Relaxed structures: NaH4O2I

In NaH4O2I, one I atom in 6 was replaced by Cl, Se or Te. All runs used one cell of 48 atoms, in which the atoms and the lattice relaxed.

NaH4O2I (P-1), relaxed in HSE06 (our DFT code):
{"group": "P-1", "cell": {"a": 5.98, "b": 7.203, "c": 7.226, "alpha": 62.34, "beta": 65.84, "gamma": 81.2}, "sites": [["H", "2i", 0.1132, 0.6485, 0.6047], ["H", "2i", 0.2913, 0.7864, 0.3665], ["H", "2i", 0.447, 0.6474, 0.7596], ["H", "2i", 0.4592, 0.23, 0.1575], ["I", "2i", 0.2601, 0.279, 0.8761], ["Na", "2i", 0.1783, 0.0193, 0.6397], ["O", "2i", 0.1377, 0.7904, 0.4843], ["O", "2i", 0.4984, 0.787, 0.7196]]}

NaH4O2I (P-1), relaxed in PBEsol (our DFT code):
{"group": "P-1", "cell": {"a": 5.902, "b": 7.023, "c": 7.166, "alpha": 61.8, "beta": 65.77, "gamma": 80.13}, "sites": [["H", "2i", 0.1287, 0.6383, 0.6061], ["H", "2i", 0.3051, 0.7843, 0.3608], ["H", "2i", 0.444, 0.6358, 0.7687], ["H", "2i", 0.4544, 0.2362, 0.1507], ["I", "2i", 0.2609, 0.2782, 0.8795], ["Na", "2i", 0.18, 0.0226, 0.6339], ["O", "2i", 0.1454, 0.7869, 0.4821], ["O", "2i", 0.4986, 0.7818, 0.7243]]}

NaH4O2I (P-1), relaxed in r2SCAN (our DFT code):
{"group": "P-1", "cell": {"a": 5.914, "b": 7.139, "c": 7.166, "alpha": 62.47, "beta": 81.39, "gamma": 65.72}, "sites": [["H", "2i", 0.1084, 0.6071, 0.6493], ["H", "2i", 0.2924, 0.3666, 0.7872], ["H", "2i", 0.4468, 0.7579, 0.6472], ["H", "2i", 0.4579, 0.157, 0.2302], ["I", "2i", 0.2568, 0.876, 0.2786], ["Na", "2i", 0.1774, 0.6418, 0.0177], ["O", "2i", 0.1359, 0.4853, 0.7925], ["O", "2i", 0.499, 0.7179, 0.7879]]}

NaH4O2I (P-1), relaxed in r2SCAN+D3(BJ)-ATM (our DFT code):
{"group": "P-1", "cell": {"a": 5.865, "b": 7.085, "c": 7.099, "alpha": 62.63, "beta": 81.43, "gamma": 65.66}, "sites": [["H", "2i", 0.1065, 0.608, 0.6463], ["H", "2i", 0.2932, 0.3661, 0.7845], ["H", "2i", 0.4462, 0.7594, 0.6449], ["H", "2i", 0.4575, 0.1551, 0.231], ["I", "2i", 0.2551, 0.8762, 0.2783], ["Na", "2i", 0.1775, 0.6417, 0.0173], ["O", "2i", 0.1348, 0.4851, 0.7903], ["O", "2i", 0.4991, 0.7191, 0.7868]]}

NaH4O2I (P-1), relaxed in PBEsol+D3 (SIESTA):
{"group": "P-1", "cell": {"a": 5.913, "b": 6.758, "c": 6.913, "alpha": 108.05, "beta": 114.77, "gamma": 100.78}, "sites": [["H", "2i", 0.2131, 0.3733, 0.7828], ["H", "2i", 0.2532, 0.6238, 0.3845], ["H", "2i", 0.3327, 0.7733, 0.6428], ["H", "2i", 0.3948, 0.2357, 0.8637], ["I", "2i", 0.1478, 0.7268, 0.887], ["Na", "2i", 0.1945, 0.0294, 0.3753], ["O", "2i", 0.2198, 0.2194, 0.7343], ["O", "2i", 0.3743, 0.7763, 0.5168]]}

Cl substituting for I in NaH4O2I (P-1), 1 in 6, relaxed in HSE06 (our DFT code):
48
Lattice="4.0337 -3.4258 -6.2937 -4.8859 3.13 -6.238 8.8822 6.4679 -0.0244" pbc="T T T"
O 4.018 3.684 -11.256
H 1.79 1.349 -11.207
O 1.193 2.115 -11.229
H 4.62 4.439 -11.154
I 6.572 6.117 -10.836
H 3.69 3.499 -10.361
H 1.236 2.456 -10.322
H 2.449 -0.743 -8.49
H 4.902 0.249 -8.522
H 5.467 5.704 -8.522
H -1.06 0.379 -8.441
I 2.527 3.128 -8.024
I 8.404 3.174 -8.039
H 4.484 4.843 -7.707
H 10.393 4.781 -7.731
O 2.129 -0.944 -7.595
O 4.968 0.552 -7.603
H 4.408 1.346 -7.589
H -1.581 1.515 -7.571
O 5.098 5.591 -7.631
O -1.01 0.728 -7.54
Na 4.098 7.476 -6.573
Na 7.004 0.738 -6.443
Na 1.081 0.789 -6.313
Na 4.075 -1.235 -6.22
Na 1.054 5.4 -6.24
Na 6.955 5.423 -6.097
O 3.098 5.674 -5.054
H 3.652 4.877 -5.008
O 5.873 7.217 -4.966
O 2.957 0.456 -4.801
H -2.372 1.471 -4.815
H 9.547 4.798 -4.795
O 8.979 5.587 -4.792
H 3.551 1.216 -4.695
I 5.464 2.991 -4.561
I -0.339 3.034 -4.487
H 3.131 6.024 -4.152
H 5.486 7.064 -4.089
H 2.622 0.266 -3.909
H 9.104 5.954 -3.905
H 4.24 2.483 -2.275
H 6.766 3.71 -2.345
Cl 1.623 -0.019 -1.739
H 3.306 1.568 -1.452
O 3.919 2.32 -1.374
O 6.869 4.054 -1.444
H 6.283 4.829 -1.433

Cl substituting for I in NaH4O2I (P-1), 1 in 6, relaxed in PBEsol (our DFT code):
48
Lattice="4.0371 -3.4324 -6.1829 -4.7575 3.0659 -6.0056 8.7704 6.4285 -0.0718" pbc="T T T"
H 1.927 1.241 -10.892
O 1.311 2.017 -10.901
O 4.089 3.6 -10.935
H 4.713 4.362 -10.833
I 6.591 5.996 -10.577
H 1.394 2.368 -9.981
H 3.742 3.432 -10.024
H 2.494 -0.798 -8.361
H 4.833 0.233 -8.384
H 5.485 5.606 -8.371
H -1.025 0.322 -8.268
I 8.373 3.126 -7.885
I 2.582 3.088 -7.813
H 10.283 4.699 -7.635
O 2.152 -0.981 -7.451
O 4.933 0.548 -7.452
H 4.471 4.739 -7.549
O 5.103 5.495 -7.466
O -0.951 0.689 -7.356
H 4.357 1.353 -7.432
H -1.543 1.486 -7.395
Na 6.973 0.673 -6.352
Na 4.1 7.347 -6.403
Na 1.117 0.733 -6.172
Na 4.049 -1.19 -6.044
Na 1.102 5.344 -6.03
Na 6.942 5.378 -5.944
H 3.722 4.768 -4.866
O 3.147 5.574 -4.894
O 5.857 7.146 -4.816
O 2.967 0.464 -4.674
H 9.551 4.705 -4.721
O 8.965 5.503 -4.689
H 3.585 1.228 -4.568
H -2.255 1.444 -4.614
I 5.432 2.932 -4.477
I -0.311 2.969 -4.352
H 3.216 5.924 -3.975
H 5.46 6.997 -3.923
H 2.615 0.284 -3.764
H 9.146 5.869 -3.79
H 6.619 3.698 -2.368
H 4.207 2.442 -2.306
Cl 1.673 -0.047 -1.785
H 3.243 1.514 -1.483
O 6.752 4.048 -1.452
O 3.865 2.281 -1.393
H 6.148 4.833 -1.431

Cl substituting for I in NaH4O2I (P-1), 1 in 6, relaxed in r2SCAN (our DFT code):
48
Lattice="3.9632 -3.3511 -6.2417 -4.8382 3.0936 -6.228 8.7922 6.3959 -0.0201" pbc="T T T"
H 1.764 1.37 -11.161
O 1.157 2.132 -11.198
O 3.947 3.677 -11.202
H 4.552 4.432 -11.089
I 6.492 6.09 -10.766
H 1.177 2.473 -10.289
H 3.621 3.483 -10.305
H 2.406 -0.704 -8.459
H 4.855 0.266 -8.476
H 5.409 5.637 -8.469
H -1.06 0.383 -8.386
I 2.467 3.101 -7.992
I 8.261 3.176 -7.984
H 10.267 4.735 -7.702
O 2.096 -0.919 -7.562
O 4.906 0.562 -7.551
H 4.417 4.79 -7.649
O 5.037 5.537 -7.575
O -1.017 0.728 -7.48
H 4.335 1.352 -7.543
H -1.588 1.519 -7.513
Na 4.045 7.411 -6.545
Na 6.907 0.774 -6.385
Na 1.064 0.783 -6.275
Na 4.043 -1.245 -6.232
Na 1.037 5.343 -6.235
Na 6.869 5.376 -6.052
O 3.059 5.65 -5.057
H 3.614 4.852 -4.991
O 5.797 7.159 -4.948
O 2.927 0.431 -4.794
H -2.354 1.484 -4.795
H 3.519 1.195 -4.678
H 9.434 4.78 -4.733
O 8.862 5.569 -4.749
I -0.314 3.01 -4.486
I 5.392 2.973 -4.536
H 3.071 6.004 -4.154
H 5.401 7.01 -4.071
H 2.593 0.235 -3.902
H 8.969 5.946 -3.862
H 4.186 2.461 -2.264
H 6.705 3.657 -2.327
Cl 1.548 0.015 -1.695
H 3.252 1.551 -1.43
O 3.876 2.297 -1.356
O 6.799 4.004 -1.424
H 6.206 4.778 -1.425

Cl substituting for I in NaH4O2I (P-1), 1 in 6, relaxed in r2SCAN+D3(BJ)-ATM (our DFT code):
48
Lattice="3.9277 -3.3265 -6.2023 -4.7968 3.059 -6.1834 8.7243 6.3494 -0.0133" pbc="T T T"
H 1.76 1.339 -11.067
O 1.143 2.093 -11.114
O 3.923 3.641 -11.112
H 4.528 4.396 -10.997
I 6.451 6.038 -10.685
H 1.15 2.439 -10.206
H 3.595 3.444 -10.216
H 2.385 -0.707 -8.423
H 4.827 0.267 -8.432
H 5.365 5.582 -8.418
H -1.052 0.377 -8.342
I 2.431 3.067 -7.939
I 8.179 3.144 -7.926
H 10.172 4.686 -7.661
H 4.371 4.738 -7.595
O 2.074 -0.926 -7.526
O 4.872 0.563 -7.507
H 4.292 1.346 -7.499
H -1.576 1.512 -7.466
O 4.992 5.484 -7.524
O -1.005 0.722 -7.435
Na 4.018 7.354 -6.494
Na 6.852 0.769 -6.334
Na 4.015 -1.251 -6.208
Na 1.058 0.764 -6.233
Na 1.032 5.296 -6.194
Na 6.818 5.329 -6.005
O 3.034 5.6 -5.012
H 3.593 4.805 -4.936
O 5.76 7.106 -4.9
O 2.914 0.416 -4.761
H -2.322 1.476 -4.753
H 9.361 4.736 -4.666
O 8.784 5.522 -4.692
H 3.507 1.179 -4.643
I 5.355 2.947 -4.505
I -0.287 2.98 -4.451
H 3.038 5.962 -4.111
H 5.361 6.957 -4.024
H 2.578 0.219 -3.87
H 8.888 5.908 -3.807
H 4.148 2.441 -2.26
H 6.662 3.634 -2.322
Cl 1.524 0.023 -1.684
H 3.213 1.534 -1.424
O 3.84 2.278 -1.351
O 6.754 3.988 -1.42
H 6.154 4.756 -1.425

Se substituting for I in NaH4O2I (P-1), 1 in 6, spin-polarized, relaxed in HSE06 (our DFT code):
48
Lattice="4.1268 -3.5059 -6.3881 -4.8531 3.0757 -6.1596 8.9732 6.5289 -0.0486" pbc="T T T"
H 1.95 1.254 -11.182
O 1.375 2.034 -11.181
O 4.194 3.569 -11.219
H 4.805 4.317 -11.122
I 6.749 6.021 -10.828
H 1.445 2.369 -10.273
H 3.857 3.403 -10.324
H 2.576 -0.88 -8.526
H -0.961 0.206 -8.49
H 5.024 0.189 -8.531
H 5.537 5.731 -8.539
I 8.569 3.137 -8.119
I 2.625 3.092 -7.994
H 10.607 4.73 -7.776
H -1.333 1.439 -7.683
H 4.591 4.846 -7.709
O 2.239 -1.046 -7.631
O 5.076 0.528 -7.625
O -0.873 0.593 -7.604
H 4.501 1.311 -7.638
O 5.186 5.609 -7.642
Na 7.131 0.732 -6.484
Na 4.098 7.421 -6.505
Na 1.208 0.68 -6.349
Na 4.191 -1.285 -6.218
Na 1.099 5.355 -6.152
Na 7.08 5.408 -6.153
H 9.694 4.719 -4.975
H 3.739 4.841 -4.966
O 3.169 5.628 -4.997
O 5.976 7.193 -4.985
O 3.098 0.427 -4.874
O 9.144 5.52 -4.941
H 3.686 1.193 -4.785
H -2.355 1.379 -4.795
I 5.596 3.003 -4.607
I -0.283 2.898 -4.441
H 3.22 5.98 -4.096
H 5.596 7.027 -4.108
H 2.754 0.269 -3.974
H 9.277 5.839 -4.032
H 4.329 2.648 -2.28
H 6.786 3.704 -2.344
Se 1.489 0.219 -1.826
H 3.317 1.77 -1.513
O 3.988 2.472 -1.389
O 6.869 4.046 -1.44
H 6.29 4.828 -1.442

Se substituting for I in NaH4O2I (P-1), 1 in 6, spin-polarized, relaxed in PBEsol (our DFT code):
48
Lattice="4.1293 -3.5259 -6.3495 -4.6549 2.8765 -5.8766 8.8624 6.467 -0.069" pbc="T T T"
O 4.376 3.271 -10.868
H 2.232 0.867 -10.838
O 1.635 1.649 -10.839
H 5.005 4.031 -10.781
I 6.807 5.73 -10.548
H 4.005 3.149 -9.96
H 1.72 2.007 -9.921
H 2.676 -1.103 -8.407
H 5.575 5.527 -8.381
H 5.044 0.102 -8.343
H -0.99 0.2 -8.33
I 8.533 3.019 -7.986
I 2.723 2.946 -7.789
H 10.505 4.517 -7.664
O 2.26 -1.181 -7.516
H -1.385 1.457 -7.526
H 4.585 4.67 -7.523
O 5.202 5.439 -7.468
O 5.097 0.464 -7.427
O -0.877 0.614 -7.439
H 4.499 1.254 -7.449
Na 7.152 0.586 -6.401
Na 1.259 0.529 -6.296
Na 4.176 7.258 -6.345
Na 4.22 -1.357 -6.114
Na 7.062 5.311 -5.994
Na 1.257 5.151 -5.891
H 9.668 4.582 -4.893
O 9.102 5.394 -4.869
O 3.144 0.336 -4.812
H 3.912 4.677 -4.781
O 3.312 5.467 -4.812
O 6.003 7.079 -4.788
H 3.748 1.113 -4.728
H -2.151 1.277 -4.545
I 5.59 2.861 -4.525
I 0.018 2.554 -4.091
H 9.296 5.772 -3.966
H 2.719 0.257 -3.911
H 3.369 5.826 -3.895
H 5.585 6.923 -3.905
H 6.65 3.664 -2.386
H 4.328 2.529 -2.279
Se 1.393 0.343 -1.991
H 3.219 1.694 -1.551
O 6.746 4.015 -1.466
H 6.135 4.797 -1.463
O 3.948 2.361 -1.383

Se substituting for I in NaH4O2I (P-1), 1 in 6, spin-polarized, relaxed in r2SCAN (our DFT code):
48
Lattice="4.0728 -3.4606 -6.3763 -4.7851 2.99 -6.12 8.8842 6.4429 -0.0293" pbc="T T T"
H 1.977 1.157 -11.123
O 1.388 1.931 -11.136
O 4.177 3.447 -11.15
H 4.793 4.196 -11.052
I 6.705 5.897 -10.771
H 3.834 3.29 -10.253
H 1.433 2.267 -10.224
H 2.562 -0.895 -8.492
H -0.957 0.2 -8.452
H 5.009 0.171 -8.466
H 5.476 5.647 -8.499
I 8.449 3.084 -8.071
I 2.579 3.021 -7.953
H -1.347 1.442 -7.662
H 10.496 4.632 -7.726
H 4.527 4.765 -7.664
O 2.21 -1.049 -7.599
O 5.038 0.508 -7.555
O -0.883 0.595 -7.565
H 4.454 1.289 -7.579
O 5.126 5.53 -7.598
Na 4.064 7.321 -6.464
Na 7.067 0.715 -6.432
Na 1.19 0.646 -6.332
Na 4.153 -1.293 -6.21
Na 1.115 5.223 -6.104
Na 7.003 5.324 -6.13
H 9.581 4.638 -4.951
O 3.165 5.554 -4.973
O 5.923 7.089 -4.953
O 3.071 0.38 -4.872
H 3.744 4.771 -4.923
O 9.03 5.442 -4.924
H 3.653 1.154 -4.774
H -2.301 1.342 -4.764
I 5.556 2.942 -4.583
I -0.176 2.783 -4.355
H 3.188 5.91 -4.07
H 5.529 6.921 -4.079
H 2.708 0.23 -3.975
H 9.169 5.769 -4.015
H 6.726 3.632 -2.324
H 4.294 2.601 -2.247
Se 1.432 0.233 -1.871
H 3.261 1.732 -1.495
O 3.946 2.424 -1.357
O 6.789 3.975 -1.416
H 6.199 4.752 -1.432

Se substituting for I in NaH4O2I (P-1), 1 in 6, spin-polarized, relaxed in r2SCAN+D3(BJ)-ATM (our DFT code):
48
Lattice="4.0389 -3.4541 -6.3425 -4.7371 2.9283 -6.0515 8.8177 6.395 -0.0048" pbc="T T T"
H 1.984 1.064 -11.003
O 1.388 1.831 -11.021
O 4.164 3.36 -11.027
H 4.78 4.109 -10.934
I 6.67 5.797 -10.666
H 1.425 2.171 -10.11
H 3.817 3.211 -10.13
H 2.545 -0.927 -8.446
H -0.946 0.184 -8.4
H 4.988 0.157 -8.409
H 5.438 5.565 -8.423
I 8.368 3.037 -7.991
I 2.552 2.966 -7.871
H 10.408 4.557 -7.653
O 2.186 -1.072 -7.554
H -1.346 1.43 -7.619
H 4.485 4.691 -7.583
O 5.012 0.491 -7.498
O -0.876 0.586 -7.516
H 4.423 1.268 -7.519
O 5.084 5.456 -7.522
Na 7.019 0.68 -6.371
Na 4.043 7.242 -6.387
Na 1.179 0.604 -6.281
Na 4.127 -1.311 -6.178
Na 6.949 5.266 -6.061
Na 1.121 5.147 -6.026
H 9.501 4.567 -4.875
O 3.15 5.483 -4.898
O 5.889 7.024 -4.878
O 3.059 0.343 -4.831
H 3.733 4.702 -4.844
O 8.948 5.37 -4.846
H 3.637 1.12 -4.734
H -2.26 1.318 -4.713
I 5.522 2.891 -4.539
I -0.126 2.717 -4.288
H 3.168 5.84 -3.994
H 5.491 6.863 -4.004
H 2.691 0.197 -3.935
H 9.092 5.701 -3.939
H 6.682 3.605 -2.313
H 4.265 2.566 -2.228
Se 1.409 0.225 -1.866
H 3.228 1.702 -1.478
O 6.741 3.952 -1.405
H 6.145 4.725 -1.424
O 3.914 2.393 -1.338

Se substituting for I in NaH4O2I (P-1), 1 in 6, spin-polarized, relaxed in PBEsol+D3 (SIESTA):
48
Lattice="4.1334 -3.4979 -6.1644 -4.5766 2.7246 -5.5713 8.8057 6.3096 -0.0522" pbc="T T T"
H 2.335 0.652 -10.352
O 4.446 3.044 -10.359
O 1.698 1.419 -10.343
H 5.082 3.816 -10.275
I 6.805 5.463 -10.145
H 1.808 1.796 -9.419
H 4.047 2.946 -9.445
H 2.746 -1.184 -8.224
H 5.065 0.072 -8.165
H -0.973 0.103 -8.065
H 5.588 5.275 -8.079
I 8.504 2.934 -7.633
I 2.74 2.789 -7.414
H 10.508 4.275 -7.439
O 2.329 -1.255 -7.319
H -1.342 1.394 -7.268
O 5.146 0.425 -7.234
O -0.817 0.541 -7.174
H 4.504 1.199 -7.219
H 4.568 4.433 -7.205
O 5.188 5.217 -7.161
Na 7.157 0.488 -6.176
Na 1.268 0.355 -6.066
Na 4.176 7.029 -6.088
Na 4.274 -1.388 -5.939
Na 7.016 5.182 -5.686
Na 1.317 4.976 -5.59
O 3.164 0.22 -4.613
H 9.601 4.34 -4.634
O 9.014 5.152 -4.566
H 3.752 1.026 -4.537
H 3.967 4.478 -4.524
O 3.352 5.274 -4.546
O 5.961 6.945 -4.525
I 5.555 2.696 -4.377
H -2.121 1.303 -4.309
I 0.069 2.43 -3.982
H 2.737 0.143 -3.696
H 9.286 5.539 -3.67
H 3.429 5.64 -3.617
H 5.524 6.819 -3.63
H 6.555 3.606 -2.386
H 4.325 2.412 -2.248
Se 1.462 0.269 -1.848
H 3.203 1.586 -1.486
O 6.692 3.975 -1.462
H 6.051 4.75 -1.435
O 3.94 2.271 -1.335

Te substituting for I in NaH4O2I (P-1), 1 in 6, spin-polarized, relaxed in HSE06 (our DFT code):
48
Lattice="4.1713 -3.5541 -6.4939 -4.837 3.0487 -6.1803 9.0284 6.5842 -0.0576" pbc="T T T"
H 1.998 1.215 -11.271
O 1.444 2.01 -11.267
O 4.285 3.524 -11.3
H 4.898 4.272 -11.209
I 6.842 5.991 -10.931
H 1.526 2.344 -10.359
H 3.942 3.372 -10.405
H 2.624 -0.921 -8.613
H -0.923 0.111 -8.591
H 5.092 0.174 -8.592
H 5.57 5.762 -8.614
I 8.683 3.102 -8.234
I 2.674 3.092 -8.068
H 1.676 -1.83 -7.814
H -1.335 1.353 -7.82
H 4.643 4.844 -7.795
O 2.262 -1.061 -7.724
O -0.851 0.522 -7.714
O 5.137 0.538 -7.696
H 4.559 1.319 -7.729
O 5.235 5.61 -7.716
Na 7.203 0.736 -6.556
Na 1.217 0.668 -6.469
Na 4.129 7.36 -6.473
Na 4.203 -1.25 -6.257
Na 7.151 5.387 -6.271
Na 1.148 5.345 -6.127
H 9.782 4.707 -5.162
O 9.232 5.507 -5.132
O 3.14 0.489 -5.023
H 3.801 4.819 -4.956
O 3.222 5.6 -4.977
O 6.07 7.15 -5.02
H 3.726 1.258 -4.939
H 6.704 7.871 -4.884
I 5.683 3.019 -4.649
I -0.256 2.852 -4.429
H 9.336 5.809 -4.214
H 2.806 0.333 -4.119
H 3.285 5.955 -4.078
H 5.712 6.969 -4.136
H 4.428 2.75 -2.262
H 6.851 3.691 -2.325
Te 1.424 0.24 -1.886
H 3.408 1.864 -1.524
O 4.074 2.565 -1.378
O 6.906 4.032 -1.418
H 6.34 4.822 -1.438

Te substituting for I in NaH4O2I (P-1), 1 in 6, spin-polarized, relaxed in PBEsol (our DFT code):
48
Lattice="4.1718 -3.5632 -6.4002 -4.6836 2.9104 -5.9137 8.9306 6.5313 -0.0819" pbc="T T T"
H 2.197 0.953 -10.923
O 1.633 1.76 -10.908
O 4.411 3.333 -10.942
H 5.041 4.091 -10.854
I 6.871 5.783 -10.631
H 1.749 2.108 -9.989
H 4.041 3.21 -10.034
H 2.695 -1.074 -8.459
H -0.957 0.12 -8.402
H 5.08 0.092 -8.42
H 5.603 5.602 -8.446
I 8.661 3.028 -8.064
I 2.767 2.989 -7.839
H 10.613 4.594 -7.723
O 2.286 -1.157 -7.565
H 4.543 1.269 -7.553
H -1.355 1.375 -7.597
H 4.633 4.703 -7.607
O -0.842 0.535 -7.511
O 5.141 0.48 -7.517
O 5.244 5.476 -7.532
Na 7.207 0.624 -6.458
Na 1.258 0.559 -6.359
Na 4.18 7.22 -6.302
Na 4.22 -1.285 -6.106
Na 7.128 5.325 -6.094
Na 1.265 5.216 -5.882
H 9.764 4.597 -5.039
O 9.193 5.407 -5.018
O 3.164 0.441 -4.907
H 3.771 1.216 -4.822
H 3.93 4.678 -4.785
O 3.326 5.465 -4.795
O 6.068 7.058 -4.826
H -2.188 1.231 -4.595
I 5.663 2.905 -4.55
I -0.094 2.638 -4.182
H 9.338 5.749 -4.095
H 2.784 0.323 -3.993
H 3.411 5.823 -3.878
H 5.678 6.898 -3.93
H 6.719 3.674 -2.364
H 4.429 2.639 -2.278
Te 1.377 0.308 -1.923
H 3.346 1.785 -1.536
O 4.049 2.478 -1.381
O 6.802 4.021 -1.441
H 6.208 4.815 -1.447

Te substituting for I in NaH4O2I (P-1), 1 in 6, spin-polarized, relaxed in r2SCAN (our DFT code):
48
Lattice="4.1094 -3.4999 -6.4578 -4.788 2.9991 -6.1589 8.9354 6.5049 -0.0424" pbc="T T T"
H 1.972 1.191 -11.219
O 1.411 1.985 -11.223
O 4.227 3.465 -11.237
H 4.845 4.213 -11.143
I 6.777 5.913 -10.882
H 1.478 2.318 -10.311
H 3.881 3.317 -10.34
H 2.589 -0.895 -8.568
H -0.908 0.099 -8.551
H 5.501 5.711 -8.575
H 5.05 0.169 -8.538
I 8.553 3.078 -8.173
I 2.612 3.057 -8.019
H -1.341 1.349 -7.8
H 10.579 4.694 -7.814
H 4.575 4.786 -7.76
O 2.227 -1.037 -7.677
O -0.854 0.517 -7.674
H 4.489 1.307 -7.679
O 5.167 5.553 -7.674
O 5.074 0.528 -7.637
Na 7.115 0.744 -6.497
Na 1.187 0.67 -6.433
Na 4.079 7.273 -6.428
Na 4.147 -1.236 -6.23
Na 7.067 5.323 -6.248
Na 1.133 5.257 -6.098
H 9.672 4.648 -5.142
O 9.119 5.451 -5.109
O 3.095 0.48 -5.007
O 3.182 5.538 -4.955
O 5.997 7.051 -4.991
H 3.682 1.251 -4.915
H 3.769 4.759 -4.923
H 6.632 7.774 -4.846
I 5.635 2.982 -4.619
I -0.222 2.803 -4.4
H 9.223 5.743 -4.184
H 2.763 0.317 -4.1
H 3.23 5.893 -4.052
H 5.635 6.867 -4.106
H 6.79 3.633 -2.297
H 4.387 2.726 -2.237
Te 1.399 0.227 -1.889
H 3.359 1.838 -1.508
O 4.026 2.541 -1.353
O 6.831 3.971 -1.385
H 6.259 4.761 -1.415

Te substituting for I in NaH4O2I (P-1), 1 in 6, spin-polarized, relaxed in r2SCAN+D3(BJ)-ATM (our DFT code):
48
Lattice="4.0744 -3.4881 -6.4126 -4.7459 2.9524 -6.0948 8.8676 6.4584 -0.0235" pbc="T T T"
H 1.965 1.126 -11.103
O 1.399 1.917 -11.108
O 4.204 3.4 -11.116
H 4.822 4.148 -11.024
I 6.735 5.835 -10.778
H 1.463 2.251 -10.196
H 3.853 3.259 -10.219
H 2.563 -0.909 -8.513
H -0.894 0.086 -8.495
H 5.021 0.156 -8.483
H 5.458 5.645 -8.504
I 8.474 3.041 -8.089
I 2.581 3.014 -7.934
H -1.336 1.338 -7.75
H 10.487 4.634 -7.737
H 4.53 4.723 -7.686
O 2.201 -1.048 -7.622
O -0.843 0.509 -7.62
O 5.043 0.516 -7.582
H 4.453 1.291 -7.624
O 5.123 5.491 -7.603
Na 1.174 0.645 -6.371
Na 7.062 0.719 -6.436
Na 4.053 7.199 -6.351
Na 4.116 -1.242 -6.187
Na 7.012 5.273 -6.183
Na 1.131 5.194 -6.027
H 9.595 4.59 -5.067
O 3.078 0.46 -4.955
O 9.038 5.39 -5.032
H 3.664 1.232 -4.865
H 3.751 4.695 -4.85
O 3.159 5.47 -4.883
O 5.958 6.991 -4.919
H 6.595 7.712 -4.776
I 5.604 2.94 -4.575
I -0.197 2.761 -4.35
H 9.14 5.681 -4.106
H 2.748 0.296 -4.047
H 3.205 5.826 -3.979
H 5.593 6.812 -4.034
H 6.743 3.611 -2.285
H 4.36 2.694 -2.225
Te 1.382 0.218 -1.865
H 3.327 1.811 -1.494
O 6.782 3.949 -1.374
H 6.207 4.737 -1.402
O 3.994 2.515 -1.342
